Computed properties of MoNi3Co2 (P-6m2)

This crystal was derived from MoRu3Co2 (P-6m2; itself made from Ru by substitution) by replacing Ru by Ni.

The geometry is from PBEsol (VASP, 500 eV cutoff) under symmetry constraints. Single-point runs followed with r2SCAN (Quantum ESPRESSO). Values from the machine-learned potential MACE-MPA-0 follow a separate relaxation.

Computing times, on virtual CPUs of a shared Intel Xeon server
Method | k-points | One run
PBEsol (VASP) | 15×15×3 | not given
r2SCAN (Quantum ESPRESSO) | 15×15×3 | 18 min on 16 CPUs
mBEEF (VASP) | 15×15×3 | not given
RPA@PBEsol (VASP) | n/a | not given
MACE-MPA-0 | n/a | under 1 s on 1 CPU
PBEsol+DMFT (w2dynamics) | 26×26×6 | not given
One run is the wall time to compute the 6-atom cell from scratch, at fixed geometry with those k-points, plus any analysis of its bands, orbitals and charges, which differs between methods. The RPA's time for a cell covers about twenty starts of its program, on the primitive cell and several k-meshes, which count as one run. DMFT's k-points and times are for primitive cells, which can have fewer atoms, and one run covers its bands and all the iterations of its loop.

In a related crystal, the magnetocrystalline anisotropy (positive for an easy axis) still moved with levels on about a quarter more k-points along each axis than its usual fine mesh. The anisotropy is the energy with the spins across an axis, as a mean over such directions, less that with them along it. Here that axis is the crystal's main axis of symmetry. It is the spin-orbit part alone, with no dipolar or shape energy, for a perfectly ordered crystal at 0 K, from the magnetic force theorem on a finer k-mesh than the one listed (in the first method, 29×29×5). In tests on 17 metals, PBEsol gave the measured sign for 16, but came within a factor of two for only 10. The spins were started parallel, and another order may lie lower.

Property | PBEsol | MACE-MPA-0 | r2SCAN
Formation energy (eV/atom) | 0.116 | 0.102 | n/a
Spin moment per atom (μB) | 0.77 | n/a | 0.91
Volume per atom (Å³) | 11.37 | 11.83 | n/a
Magnetocrystalline anisotropy (positive for an easy axis), in meV/atom | 0.078 | n/a | n/a

It has no band gap in PBEsol, and the states at the Fermi level are mainly Ni d and Co d. Dynamical mean-field theory (PBEsol+DMFT in w2dynamics; U = 7.3 eV and J = 0.88 eV on Co d; U = 3.2 eV and J = 0.53 eV on Mo d; U = 8.5 eV and J = 0.93 eV on Ni d) describes the paramagnet at 600 K. Such results depend on U and J. The paramagnet is a Fermi liquid. It has a mass enhancement of 2.3 and unscreened d moments of up to 1.0 μB.

At 0 K, MACE-MPA-0 finds no imaginary vibration at the zone centre. In PBEsol it is unstable against its elements. The RPA's numerical error is about 5 meV per atom in a crystal with a clear gap and 15 in one without (40 in a magnetic metal), or at times three times that, so it doesn't resolve smaller differences. Its formation energies count from magnetic elements whose own energies can be 0.1 to 0.2 eV per atom off. In RPA@PBEsol (VASP), at the PBEsol geometry and so with some strain energy, this crystal's formation energy from the elements is 0.085 eV/atom.

The crystal is hexagonal (P-6m2). Its primitive cell in fractional coordinates:
a, b, c = 2.548, 2.548, 12.132 Å; α, β, γ = 90°, 90°, 120°
Co 0 0 0.6602
Co 0 0 0.3398
Mo 0 0 0
Ni 0.3333 0.6667 0.8217
Ni 0.3333 0.6667 0.1783
Ni 0.3333 0.6667 0.5